Ti2PtNiCu2Al2 (P-4m2)

The starting structure is a calculated one from the Open Quantum Materials Database.

Method
Our DFT code relaxed the cell in r2SCAN, with our DFT code's soft PAW datasets, plane waves to 500 eV, Gaussian smearing of 0.1 eV. A copy was also relaxed with the hybrid HSE06 (our DFT code) and PBEsol (our DFT code).

Computing times, on virtual CPUs of a shared AMD EPYC server
Method | k-points | One run
r2SCAN (our DFT code) | 9×9×6 | 71 s on 1 CPU
PBEsol (our DFT code) | 9×9×6 | 33 s on 1 CPU
r2SCAN+SOC (our DFT code) | 9×9×6 | 1.8 min on 2 CPUs
HSE06 (our DFT code) | 7×7×5 | 68 s on 4 CPUs
One run is the wall time to compute the 8-atom cell from scratch, at fixed geometry with those k-points, plus any analysis of its bands, orbitals and charges, which differs between methods.

The properties listed below are for a state with no moment on Ni. The resistivity is only the part that phonons cause in a perfect, ordered crystal, by the Boltzmann equation with harmonic phonons and no thermal expansion. In tests, half of 74 compounds measured 1.1 to 2 times r2SCAN's value, or 1.2 to 2.1 times PBEsol's, in part from their defects. A quarter measured more, carbides often several times as much, and a few about a third less than was computed. Spin-orbit coupling is left out, and can matter with Pt: in tests with Ta, W, Re, Ir and Pt, leaving it out put the resistivity 4 to 36% low. The mean over directions is the inverse of the mean conductivity, and is near a polycrystal's value. HSE06 tends to make a metal's bands too wide and its moments too large, so a GGA is often nearer to measurement.

Structure
The crystal is tetragonal, P-4m2 (No. 115), with a = 4.222 Å, c = 6.101 Å. Its sites are Al 2g (1/2, 0, 0.241); Ti 2g (0, 1/2, 0.238); Ni 1a (0, 0, 0); Cu 1b (1/2, 1/2, 0), 1d (0, 0, 1/2); Pt 1c (1/2, 1/2, 1/2).

Stability
At 0 K, r2SCAN finds no imaginary vibration in a supercell of 144 atoms.

Properties
Property | r2SCAN | HSE06 | PBEsol
Formation energy (eV/atom) | −0.636 | −0.656 | −0.606
Volume per atom (Å³) | 13.60 | 13.63 | 13.44
Resistivity from phonons at 300 K (mean over directions), in μΩ cm | 59.9 | n/a | 64.7
Bulk modulus (GPa) | n/a | n/a | 172

It has no band gap in r2SCAN. It has none in HSE06 either. VdW-DF2 in the program VASP disagrees on the volume per atom, giving 14.75 Å³.